Trigonal MgHg7S4Se4 from first principles

This crystal was modelled from MgZn7S4Se4 (P3m1; itself made from ZnSe by substitution) by replacing Zn by Hg.

VASP relaxed the cell in r2SCAN, with PBE PAW potentials (Mg, S, Se, Hg), a 500 eV cutoff, Gaussian smearing of 0.1 eV. That geometry also served for the hybrid HSE06 (VASP). A copy was also relaxed with PBEsol (Quantum ESPRESSO).

Computing times, on virtual CPUs of a shared Intel Xeon server
Method | k-points | One run
r2SCAN (VASP) | 7×7×1 | not given
r2SCAN (GPAW) | 7×7×1 | 3.4 min on 8 CPUs
PBEsol (Quantum ESPRESSO) | 7×7×1 | not given
TASK (GPAW) | 7×7×1 | 10 min on 6 CPUs
HSE06 (VASP) | 4×4×1 | not given
One run is the wall time to compute the 16-atom cell from scratch, at fixed geometry with those k-points, plus any analysis of its bands, orbitals and charges, which differs between methods.

Spin-orbit coupling is left out of the properties listed below, though the crystal holds Hg. The formation energy's elemental references include the S8 molecule.

The crystal is trigonal (P3m1). Its primitive cell in fractional coordinates:
a, b, c = 4.263, 4.263, 27.913 Å; α, β, γ = 90°, 90°, 120°
Mg 0.3333 0.6667 0.2433
S 0.3333 0.6667 0.1001
S 0.6667 0.3333 0.2221
S 0.6667 0.3333 0.4637
S 0.3333 0.6667 0.8474
Hg 0.3333 0.6667 0.0079
Hg 0.6667 0.3333 0.1294
Hg 0.6667 0.3333 0.3716
Hg 0.3333 0.6667 0.492
Hg 0.6667 0.3333 0.624
Hg 0.3333 0.6667 0.7554
Hg 0.6667 0.3333 0.8762
Se 0.3333 0.6667 0.3361
Se 0.3333 0.6667 0.5885
Se 0.6667 0.3333 0.7197
Se 0.6667 0.3333 0.9725

At 0 K, the machine-learned potential PET-OMat-S finds no imaginary vibration in a supercell of 64 atoms.

Property | Method and value
Band gap (eV) | r2SCAN gives 0.00, HSE06 gives 0.23, PBEsol gives 0.00
Formation energy (eV/atom) | r2SCAN gives −0.375, PBEsol gives −0.318
Volume per atom (Å³) | r2SCAN gives 27.45, PBEsol gives 26.81

It has no band gap in r2SCAN. In GPAW, r2SCAN gives a formation energy of −0.422 eV/atom.